Relaxed structures: In2Ga2STe3

In In2Ga2STe3, one In atom in 8 (next to 1 In and 3 Te) was replaced by Zn, Cd or Pb. All runs used one cell of 32 atoms, in which the atoms and the lattice relaxed.

In2Ga2STe3 (P3m1), relaxed in r2SCAN+D3(BJ) (VASP):
{"group": "P3m1", "cell": {"a": 4.084, "c": 17.096}, "sites": [["Ga", "1c", "2/3", "1/3", 0.1855], ["Ga", "1c", "2/3", "1/3", 0.3274], ["In", "1a", 0, 0, 0.6556], ["In", "1a", 0, 0, 0.8184], ["S", "1c", "2/3", "1/3", 0.5945], ["Te", "1a", 0, 0, 0.1122], ["Te", "1a", 0, 0, 0.4002], ["Te", "1c", "2/3", "1/3", 0.9061]]}

In2Ga2STe3 (P3m1), relaxed in rev-vdW-DF2 (VASP):
{"group": "P3m1", "cell": {"a": 4.116, "c": 17.064}, "sites": [["Ga", "1c", "2/3", "1/3", 0.184], ["Ga", "1c", "2/3", "1/3", 0.3274], ["In", "1a", 0, 0, 0.6556], ["In", "1a", 0, 0, 0.8199], ["S", "1c", "2/3", "1/3", 0.5933], ["Te", "1a", 0, 0, 0.1091], ["Te", "1a", 0, 0, 0.4017], ["Te", "1c", "2/3", "1/3", 0.9089]]}

Zn substituting for In (next to 1 In and 3 Te) in In2Ga2STe3 (P3m1), 1 in 8, spin-polarized, relaxed in r2SCAN+D3(BJ) (VASP):
{"group": "P3m1", "cell": {"a": 8.143, "c": 16.772}, "sites": [["Ga", "1b", "1/3", "2/3", 0.1832], ["Ga", "1b", "1/3", "2/3", 0.3282], ["Ga", "3d", 0.3325, 0.1663, 0.3283], ["Ga", "3d", 0.3333, 0.1666, 0.1834], ["In", "1a", 0, 0, 0.6705], ["In", "3d", 0.5008, 0.0016, 0.819], ["In", "3d", 0.5012, 0.0023, 0.6534], ["S", "1b", "1/3", "2/3", 0.5919], ["S", "3d", 0.3289, 0.1645, 0.5939], ["Te", "1a", 0, 0, 0.109], ["Te", "1a", 0, 0, 0.4027], ["Te", "1b", "1/3", "2/3", 0.9083], ["Te", "3d", 0.3228, 0.1614, 0.9044], ["Te", "3d", 0.5001, 0.0002, 0.402], ["Te", "3d", 0.5001, 0.0003, 0.109], ["Zn", "1a", 0, 0, 0.8261]]}

Zn substituting for In (next to 1 In and 3 Te) in In2Ga2STe3 (P3m1), 1 in 8, spin-polarized, relaxed in rev-vdW-DF2 (VASP):
{"group": "P3m1", "cell": {"a": 8.2, "c": 16.779}, "sites": [["Ga", "1b", "1/3", "2/3", 0.1822], ["Ga", "1b", "1/3", "2/3", 0.3286], ["Ga", "3d", 0.3325, 0.1663, 0.3287], ["Ga", "3d", 0.3334, 0.1667, 0.1824], ["In", "1a", 0, 0, 0.6709], ["In", "3d", 0.5009, 0.0018, 0.8197], ["In", "3d", 0.5014, 0.0029, 0.6529], ["S", "1b", "1/3", "2/3", 0.5904], ["S", "3d", 0.3288, 0.1644, 0.5922], ["Te", "1a", 0, 0, 0.1064], ["Te", "1a", 0, 0, 0.4046], ["Te", "1b", "1/3", "2/3", 0.9104], ["Te", "3d", 0.3231, 0.1615, 0.907], ["Te", "3d", 0.5001, 0.0002, 0.4038], ["Te", "3d", 0.5001, 0.0003, 0.1062], ["Zn", "1a", 0, 0, 0.8276]]}

Cd substituting for In (next to 1 In and 3 Te) in In2Ga2STe3 (P3m1), 1 in 8, relaxed in r2SCAN+D3(BJ) (VASP):
{"group": "P3m1", "cell": {"a": 8.143, "c": 16.949}, "sites": [["Cd", "1a", 0, 0, 0.8177], ["Ga", "1b", "1/3", "2/3", 0.1847], ["Ga", "1b", "1/3", "2/3", 0.328], ["Ga", "3d", 0.3335, 0.1667, 0.328], ["Ga", "3d", 0.3337, 0.1668, 0.1846], ["In", "1a", 0, 0, 0.6581], ["In", "3d", 0.5025, 0.005, 0.6547], ["In", "3d", 0.5034, 0.0068, 0.8194], ["S", "1b", "1/3", "2/3", 0.5959], ["S", "3d", 0.3352, 0.1676, 0.5907], ["Te", "1a", 0, 0, 0.1112], ["Te", "1a", 0, 0, 0.4011], ["Te", "1b", "1/3", "2/3", 0.9049], ["Te", "3d", 0.0001, 0.5, 0.4013], ["Te", "3d", 0.0002, 0.5001, 0.1109], ["Te", "3d", 0.3321, 0.1661, 0.9099]]}

Cd substituting for In (next to 1 In and 3 Te) in In2Ga2STe3 (P3m1), 1 in 8, relaxed in rev-vdW-DF2 (VASP):
{"group": "P3m1", "cell": {"a": 8.202, "c": 16.931}, "sites": [["Cd", "1a", 0, 0, 0.8194], ["Ga", "1b", "1/3", "2/3", 0.1839], ["Ga", "1b", "1/3", "2/3", 0.3287], ["Ga", "3d", 0.3334, 0.1667, 0.3287], ["Ga", "3d", 0.3337, 0.1669, 0.1838], ["In", "1a", 0, 0, 0.6586], ["In", "3d", 0.5025, 0.005, 0.6539], ["In", "3d", 0.5033, 0.0065, 0.82], ["S", "1b", "1/3", "2/3", 0.5938], ["S", "3d", 0.335, 0.1675, 0.5889], ["Te", "1a", 0, 0, 0.1085], ["Te", "1a", 0, 0, 0.4033], ["Te", "1b", "1/3", "2/3", 0.9072], ["Te", "3d", 0.0001, 0.5001, 0.4034], ["Te", "3d", 0.0003, 0.5001, 0.1083], ["Te", "3d", 0.3322, 0.1661, 0.9119]]}

Pb substituting for In (next to 1 In and 3 Te) in In2Ga2STe3 (P3m1), 1 in 8, spin-polarized, relaxed in r2SCAN+D3(BJ) (VASP):
{"group": "P3m1", "cell": {"a": 8.198, "c": 17.102}, "sites": [["Ga", "1b", "1/3", "2/3", 0.1866], ["Ga", "1b", "1/3", "2/3", 0.3283], ["Ga", "3d", 0.3333, 0.1667, 0.1872], ["Ga", "3d", 0.3345, 0.1672, 0.3292], ["In", "1a", 0, 0, 0.6341], ["In", "3d", 0.5012, 0.0025, 0.6554], ["In", "3d", 0.5018, 0.0037, 0.8191], ["Pb", "1a", 0, 0, 0.8145], ["S", "1b", "1/3", "2/3", 0.5973], ["S", "3d", 0.3492, 0.1746, 0.5895], ["Te", "1a", 0, 0, 0.1143], ["Te", "1a", 0, 0, 0.4012], ["Te", "1b", "1/3", "2/3", 0.904], ["Te", "3d", 0.0009, 0.5004, 0.4015], ["Te", "3d", 0.34, 0.17, 0.9107], ["Te", "3d", 0.5002, 0.0004, 0.114]]}

Pb substituting for In (next to 1 In and 3 Te) in In2Ga2STe3 (P3m1), 1 in 8, spin-polarized, relaxed in rev-vdW-DF2 (VASP):
{"group": "P3m1", "cell": {"a": 8.267, "c": 17.016}, "sites": [["Ga", "1b", "1/3", "2/3", 0.185], ["Ga", "1b", "1/3", "2/3", 0.3291], ["Ga", "3d", 0.3336, 0.1668, 0.1855], ["Ga", "3d", 0.3354, 0.1677, 0.3297], ["In", "1a", 0, 0, 0.6299], ["In", "3d", 0.5002, 0.0004, 0.6557], ["In", "3d", 0.501, 0.002, 0.8213], ["Pb", "1a", 0, 0, 0.8137], ["S", "1b", "1/3", "2/3", 0.5947], ["S", "3d", 0.3508, 0.1754, 0.5883], ["Te", "1a", 0, 0, 0.111], ["Te", "1a", 0, 0, 0.4029], ["Te", "1b", "1/3", "2/3", 0.909], ["Te", "3d", 0.0007, 0.5004, 0.404], ["Te", "3d", 0.3372, 0.1686, 0.9132], ["Te", "3d", 0.5003, 0.0006, 0.1104]]}
